Relaxed structures: Hg4SeS3

In Hg4SeS3, one S atom in 12 was replaced by P, I or Bi. All runs used one cell of 32 atoms, in which the atoms and the lattice relaxed.

Hg4SeS3 (P-43m), relaxed in LAK (VASP):
{"group": "P-43m", "cell": {"a": 6.115}, "sites": [["Hg", "4e", 0.2445, 0.2445, 0.7555], ["S", "3d", 0, 0, 0.5], ["Se", "1b", 0.5, 0.5, 0.5]]}

Hg4SeS3 (P-43m), relaxed in optB88-vdW (CP2K):
{"group": "P-43m", "cell": {"a": 6.089}, "sites": [["Hg", "4e", 0.2439, 0.2439, 0.7561], ["S", "3d", 0, 0, 0.5], ["Se", "1b", 0.5, 0.5, 0.5]]}

P substituting for S in Hg4SeS3 (P-43m), 1 in 12, relaxed in PBEsol (VASP):
{"group": "I-42m", "cell": {"a": 11.897, "c": 11.88}, "sites": [["Hg", "8i", 0.1166, 0.1166, 0.6229], ["Hg", "8i", 0.1211, 0.1211, 0.1307], ["Hg", "16j", 0.121, 0.3754, 0.3726], ["P", "2b", 0, 0, 0.5], ["S", "2a", 0, 0, 0], ["S", "4c", 0, 0.5, 0], ["S", "16j", 0.0024, 0.2506, 0.7507], ["Se", "8i", 0.2493, 0.2493, 0.0024]]}

P substituting for S in Hg4SeS3 (P-43m), 1 in 12, relaxed in LAK (VASP):
{"group": "I-42m", "cell": {"a": 12.223, "c": 12.204}, "sites": [["Hg", "8i", 0.1156, 0.1156, 0.6211], ["Hg", "8i", 0.1214, 0.1214, 0.1302], ["Hg", "16j", 0.1216, 0.3753, 0.3728], ["P", "2b", 0, 0, 0.5], ["S", "2a", 0, 0, 0], ["S", "4c", 0, 0.5, 0], ["S", "16j", 0.0021, 0.2506, 0.7506], ["Se", "8i", 0.2492, 0.2492, 0.0022]]}

P substituting for S in Hg4SeS3 (P-43m), 1 in 12, relaxed in optB88-vdW (CP2K):
{"group": "I-42m", "cell": {"a": 12.17, "c": 12.151}, "sites": [["Hg", "8i", 0.1169, 0.1169, 0.6226], ["Hg", "8i", 0.1208, 0.1208, 0.1313], ["Hg", "16j", 0.1208, 0.3752, 0.3727], ["P", "2b", 0, 0, 0.5], ["S", "2a", 0, 0, 0], ["S", "4c", 0, 0.5, 0], ["S", "16j", 0.0027, 0.2506, 0.7506], ["Se", "8i", 0.249, 0.249, 0.0026]]}

I substituting for S in Hg4SeS3 (P-43m), 1 in 12, relaxed in PBEsol (VASP):
{"group": "I-42m", "cell": {"a": 12.02, "c": 12.054}, "sites": [["Hg", "8i", 0.1207, 0.1207, 0.126], ["Hg", "8i", 0.1424, 0.1424, 0.6522], ["Hg", "16j", 0.1178, 0.3766, 0.3746], ["I", "2b", 0, 0, 0.5], ["S", "2a", 0, 0, 0], ["S", "4c", 0, 0.5, 0], ["S", "16j", 0.0014, 0.2534, 0.2448], ["Se", "8i", 0.2487, 0.2487, 0.9986]]}

I substituting for S in Hg4SeS3 (P-43m), 1 in 12, relaxed in LAK (VASP):
{"group": "I-42m", "cell": {"a": 12.356, "c": 12.406}, "sites": [["Hg", "8i", 0.1207, 0.1207, 0.1257], ["Hg", "8i", 0.1433, 0.1433, 0.6551], ["Hg", "16j", 0.1171, 0.3747, 0.3762], ["I", "2b", 0, 0, 0.5], ["S", "2a", 0, 0, 0], ["S", "4c", 0, 0.5, 0], ["S", "16j", 0.0007, 0.2539, 0.2443], ["Se", "8i", 0.2493, 0.2493, 0.0001]]}

I substituting for S in Hg4SeS3 (P-43m), 1 in 12, relaxed in optB88-vdW (CP2K):
{"group": "I-42m", "cell": {"a": 12.299, "c": 12.347}, "sites": [["Hg", "8i", 0.1207, 0.1207, 0.1255], ["Hg", "8i", 0.1432, 0.1432, 0.6539], ["Hg", "16j", 0.1168, 0.3757, 0.3749], ["I", "2b", 0, 0, 0.5], ["S", "2a", 0, 0, 0], ["S", "4c", 0, 0.5, 0], ["S", "16j", 0.0012, 0.2539, 0.2438], ["Se", "8i", 0.249, 0.249, 0.9987]]}

Bi substituting for S in Hg4SeS3 (P-43m), 1 in 12, relaxed in PBEsol (VASP):
{"group": "I-42m", "cell": {"a": 11.981, "c": 12.032}, "sites": [["Bi", "2b", 0, 0, 0.5], ["Hg", "8i", 0.1216, 0.1216, 0.1265], ["Hg", "8i", 0.1287, 0.1287, 0.6432], ["Hg", "16j", 0.1177, 0.374, 0.3746], ["S", "2a", 0, 0, 0], ["S", "4c", 0, 0.5, 0], ["S", "16j", 0.0002, 0.2546, 0.2429], ["Se", "8i", 0.2498, 0.2498, 0.0005]]}

Bi substituting for S in Hg4SeS3 (P-43m), 1 in 12, relaxed in LAK (VASP):
{"group": "I-42m", "cell": {"a": 12.306, "c": 12.42}, "sites": [["Bi", "2b", 0, 0, 0.5], ["Hg", "8i", 0.1224, 0.1224, 0.1251], ["Hg", "8i", 0.1281, 0.1281, 0.6442], ["Hg", "16j", 0.118, 0.374, 0.3751], ["S", "2a", 0, 0, 0], ["S", "4c", 0, 0.5, 0], ["S", "16j", 0.0008, 0.255, 0.2425], ["Se", "8i", 0.25, 0.25, 0]]}

Bi substituting for S in Hg4SeS3 (P-43m), 1 in 12, relaxed in optB88-vdW (CP2K):
{"group": "I-42m", "cell": {"a": 12.259, "c": 12.329}, "sites": [["Bi", "2b", 0, 0, 0.5], ["Hg", "8i", 0.1218, 0.1218, 0.126], ["Hg", "8i", 0.1287, 0.1287, 0.6447], ["Hg", "16j", 0.1172, 0.3736, 0.3748], ["S", "2a", 0, 0, 0], ["S", "4c", 0, 0.5, 0], ["S", "16j", 0.0004, 0.2549, 0.2422], ["Se", "8i", 0.25, 0.25, 0.5004]]}
